Relaxed structures: Ba2CoZnN

In Ba2CoZnN, one Zn atom in 6 was replaced by Mg, Al or Fe. All runs used one cell of 30 atoms, in which the atoms and the lattice relaxed.

Mg substituting for Zn in Ba2CoZnN (P4/mmm), 1 in 6, relaxed in r2SCAN:
{"group": "I4/mmm", "cell": {"a": 8.232, "c": 21.149}, "sites": [["Ba", "8f", 0.25, 0.25, 0.25], ["Ba", "16m", 0.244, 0.244, 0.4154], ["Co", "4c", 0, 0.5, 0], ["Co", "8g", 0, 0.5, 0.1667], ["Mg", "2a", 0, 0, 0], ["N", "4d", 0, 0.5, 0.25], ["N", "8g", 0, 0.5, 0.0834], ["Zn", "2b", 0, 0, 0.5], ["Zn", "4e", 0, 0, 0.1614], ["Zn", "4e", 0, 0, 0.3302]]}

Mg substituting for Zn in Ba2CoZnN (P4/mmm), 1 in 6, relaxed in PBEsol:
{"group": "I4/mmm", "cell": {"a": 8.073, "c": 21.059}, "sites": [["Ba", "8f", 0.25, 0.25, 0.25], ["Ba", "16m", 0.2439, 0.2439, 0.4152], ["Co", "4c", 0, 0.5, 0], ["Co", "8g", 0, 0.5, 0.1667], ["Mg", "2a", 0, 0, 0], ["N", "4d", 0, 0.5, 0.25], ["N", "8g", 0, 0.5, 0.0834], ["Zn", "2b", 0, 0, 0.5], ["Zn", "4e", 0, 0, 0.1624], ["Zn", "4e", 0, 0, 0.3299]]}

Mg substituting for Zn in Ba2CoZnN (P4/mmm), 1 in 6, relaxed in HSE06:
{"group": "I4/mmm", "cell": {"a": 8.241, "c": 21.042}, "sites": [["Ba", "8f", 0.25, 0.25, 0.25], ["Ba", "16m", 0.2448, 0.2448, 0.4155], ["Co", "4c", 0, 0.5, 0], ["Co", "8g", 0, 0.5, 0.1667], ["Mg", "2a", 0, 0, 0], ["N", "4d", 0, 0.5, 0.25], ["N", "8g", 0, 0.5, 0.0835], ["Zn", "2b", 0, 0, 0.5], ["Zn", "4e", 0, 0, 0.1621], ["Zn", "4e", 0, 0, 0.3308]]}

Al substituting for Zn in Ba2CoZnN (P4/mmm), 1 in 6, relaxed in r2SCAN:
{"group": "I4/mmm", "cell": {"a": 8.234, "c": 21.107}, "sites": [["Al", "2a", 0, 0, 0], ["Ba", "8f", 0.25, 0.25, 0.25], ["Ba", "16m", 0.2482, 0.2482, 0.4168], ["Co", "4c", 0, 0.5, 0], ["Co", "8g", 0, 0.5, 0.1667], ["N", "4d", 0, 0.5, 0.25], ["N", "8g", 0, 0.5, 0.0834], ["Zn", "2b", 0, 0, 0.5], ["Zn", "4e", 0, 0, 0.1578], ["Zn", "4e", 0, 0, 0.3376]]}

Al substituting for Zn in Ba2CoZnN (P4/mmm), 1 in 6, relaxed in PBEsol:
{"group": "I4/mmm", "cell": {"a": 8.072, "c": 21.023}, "sites": [["Al", "2a", 0, 0, 0], ["Ba", "8f", 0.25, 0.25, 0.25], ["Ba", "16m", 0.248, 0.248, 0.4166], ["Co", "4c", 0, 0.5, 0], ["Co", "8g", 0, 0.5, 0.1667], ["N", "4d", 0, 0.5, 0.25], ["N", "8g", 0, 0.5, 0.0834], ["Zn", "2b", 0, 0, 0.5], ["Zn", "4e", 0, 0, 0.1605], ["Zn", "4e", 0, 0, 0.3354]]}

Al substituting for Zn in Ba2CoZnN (P4/mmm), 1 in 6, relaxed in HSE06:
{"group": "I4/mmm", "cell": {"a": 8.245, "c": 21.0}, "sites": [["Al", "2a", 0, 0, 0], ["Ba", "8f", 0.25, 0.25, 0.25], ["Ba", "16m", 0.2492, 0.2492, 0.4171], ["Co", "4c", 0, 0.5, 0], ["Co", "8g", 0, 0.5, 0.1667], ["N", "4d", 0, 0.5, 0.25], ["N", "8g", 0, 0.5, 0.0833], ["Zn", "2b", 0, 0, 0.5], ["Zn", "4e", 0, 0, 0.1582], ["Zn", "4e", 0, 0, 0.3384]]}

Fe substituting for Zn in Ba2CoZnN (P4/mmm), 1 in 6, spin-polarized, relaxed in r2SCAN (doubtful):
30
Lattice="-5.8198 5.8164 -0.0002 -5.8198 -5.8164 0.0002 5.8198 -0.0004 10.7449" pbc="T T T"
Zn -2.916 2.919 0.422
Ba -5.694 -2.892 1.808
Ba -2.916 -0.161 1.774
N -5.824 -0.009 1.788
N -0.009 -0.009 1.788
Ba -8.736 0.205 1.776
Ba -5.958 2.924 1.808
Zn -2.916 2.922 3.184
Co -5.827 -0.008 3.605
Co -0.006 -0.008 3.605
Zn -2.916 -2.894 3.962
N -5.832 0.003 5.385
N -0.001 0.003 5.385
Ba -2.916 0.133 5.376
Ba -5.681 2.892 5.388
Ba -0.152 2.892 5.388
Ba -2.916 5.66 5.37
Zn -2.916 -2.914 6.729
Co -5.826 0.002 7.159
Co -0.007 0.002 7.159
Zn -2.916 2.903 7.641
N -5.821 0.003 8.937
N -0.012 0.003 8.937
Ba -0.147 -2.919 8.969
Ba -2.916 -0.18 8.959
Ba 2.904 0.16 8.956
Ba 0.134 2.897 8.969
Fe -2.916 2.922 10.25
Co -5.825 -0.005 10.712
Co -0.007 -0.005 10.712

Fe substituting for Zn in Ba2CoZnN (P4/mmm), 1 in 6, spin-polarized, relaxed in PBEsol:
30
Lattice="-5.6785 5.6784 -0.0001 -5.6785 -5.6784 0.0001 5.6785 -0.0002 10.4927" pbc="T T T"
Zn -2.845 2.839 0.364
Ba -5.513 -2.839 1.725
Ba -2.845 -0.172 1.725
N -5.685 0 1.745
N -0.006 0 1.745
Ba -8.524 0.172 1.725
Ba -5.857 2.839 1.725
Zn -2.845 2.839 3.121
Co -5.685 0 3.492
Co -0.006 0 3.492
Zn -2.845 -2.84 3.828
N -5.685 0 5.243
N -0.006 0 5.243
Ba -2.845 0.142 5.258
Ba -5.542 2.839 5.258
Ba -0.149 2.839 5.258
Ba -2.845 5.536 5.258
Zn -2.845 -2.839 6.675
Co -5.685 0 6.991
Co -0.006 0 6.991
Zn -2.845 2.839 7.489
N -5.685 0 8.737
N -0.006 0 8.737
Ba -0.131 -2.839 8.763
Ba -2.845 -0.125 8.763
Ba 2.833 0.125 8.763
Ba 0.119 2.839 8.763
Fe -2.845 2.84 10.015
Co -0.006 0 10.488
Co 5.672 0 10.488
